Tetragonal Na2LiPO4 from first principles

This crystal was derived from Na2AgPO4 (I-42m) by replacing Ag by Li.

The geometry is from r2SCAN (our DFT code, 500 eV cutoff) under symmetry constraints. Single-point runs followed with the hybrid HSE06 (our DFT code) and the hybrid r2SCAN0+SOC (our DFT code). Values from PBEsol (our DFT code) follow a separate relaxation.

Computing times, on virtual CPUs of a shared Intel Xeon server
Method | k-points | One run
r2SCAN (our DFT code) | 8×8×8 | 2.2 min on 1 CPU
PBEsol (our DFT code) | 8×8×8 | 95 s on 1 CPU
r2SCAN+D3(BJ)-ATM (our DFT code) | 8×8×8 | 1.7 min on 1 CPU
HSE06 (our DFT code) | 4×4×4 | 1.9 min on 1 CPU
r2SCAN0+SOC (our DFT code) | 4×4×4 | 12 min on 2 CPUs
RPA@r2SCAN (VASP) | n/a | not given
HSE06+BSE (VASP) | 6×6×6 | not given
One run is the wall time to compute the 8-atom cell from scratch, at fixed geometry with those k-points, plus any analysis of its bands, orbitals and charges, which differs between methods. The time of a method with +BSE in its name includes its semilocal bands and screening, but not the run whose gap it borrows. The RPA's time for a cell covers about twenty starts of its program, on the primitive cell and several k-meshes, which count as one run.

The formation energy's elemental references include orthorhombic P. r2SCAN0 is a global hybrid on r2SCAN. r2SCAN0 typically makes a semiconductor's gap 0.7 eV too wide.

{"space_group": "I-42m (No. 121)", "abc_angstrom": [4.462, 4.462, 9.76], "angles": [90, 90, 90], "sites": [["O", "8i", 0.2991, 0.2991, 0.0914], ["Na", "4d", 0, 0.5, 0.25], ["P", "2b", 0, 0, 0.5], ["Li", "2a", 0, 0, 0]]}

Na has 4 O at 2.23 Å; Li has 4 O at 2.09 Å; P has 4 O at 1.55 Å.

Property | Method and value
Band gap (eV) | r2SCAN gives 4.64, HSE06 gives 5.83, PBEsol gives 3.99, r2SCAN0+SOC gives 6.87
Formation energy (eV/atom) | r2SCAN gives −2.359, PBEsol gives −2.226
Volume per atom (Å³) | r2SCAN gives 12.14, PBEsol gives 12.24
Mean static permittivity | r2SCAN gives 6.0, PBEsol gives 6.4
Bulk modulus (GPa) | PBEsol gives 59
Harmonic-mean electron mass (m_e) | r2SCAN gives 0.535, PBEsol gives 0.526
Harmonic-mean hole mass (m_e) | r2SCAN gives 3.55, PBEsol gives 3.49
Long-wavelength refractive index | r2SCAN gives 1.51, PBEsol gives 1.54
Shear modulus (GPa) | PBEsol gives 22
Debye temperature from elasticity (K) | PBEsol gives 425

In r2SCAN the gap is indirect; the valence edge is mainly O p; the conduction edge is mainly Na s and O s. Excitons were added by the Bethe-Salpeter equation (HSE06+BSE, in VASP), on r2SCAN bands moved rigidly to the gap of HSE06. In tests, such excitons' binding energies lay 10 to 90% above those of published calculations. The ions are held still. In a polar crystal their screening weakens the real binding, at times severalfold if it is well under 1 eV. The equation's k-mesh and limited bands can put its refractive index 5% off, or 10% near the absorption edge. HSE06's gap is often 1 to 3 eV too narrow in a wide-gap crystal, and about 1 eV in a thin film, which puts the excitons too low by as much, and an index up to 15% too high. In HSE06+BSE, the lowest direct exciton's binding energy is 1.47 eV and the mean refractive index at 589 nm is 1.60. The binding energy counts from the smallest direct gap, and that exciton is dark or weak. The cohesive energies that follow leave out zero-point motion and spin-orbit coupling. Auxiliary-field quantum Monte Carlo (AFQMC, in our DFT code with VASP) gives a cohesive energy of 4.68 ± 0.07 eV/atom at the r2SCAN geometry, while PBEsol gives 4.88, r2SCAN gives 4.62, Hartree-Fock gives 3.03 and the RPA on Hartree-Fock's orbitals gives 4.36.

At 0 K, r2SCAN finds no imaginary vibration at the zone centre. The RPA's numerical error is about 5 meV per atom in a crystal with a clear gap and 15 in one without, or at times three times that, so it doesn't resolve smaller differences. In RPA@r2SCAN (VASP), at the r2SCAN geometry, this crystal's formation energy from the elements is −2.396 eV/atom.